Relaxed structures: NaAg3Li4S4

In NaAg3Li4S4, every Ag atom was replaced by K, Rb or Tl. Each began in the structure of NaAg3Li4S4, and the atoms and the lattice relaxed within its symmetry.

K3NaLi4S4 (P-43m), held on the lattice of NaAg3Li4S4, relaxed in PBE (VASP):
{"group": "P-43m", "cell": {"a": 6.05}, "sites": [["K", "3c", 0, 0.5, 0.5], ["Li", "1b", 0.5, 0.5, 0.5], ["Li", "3d", 0, 0, 0.5], ["Na", "1a", 0, 0, 0], ["S", "4e", 0.2351, 0.2351, 0.2351]]}
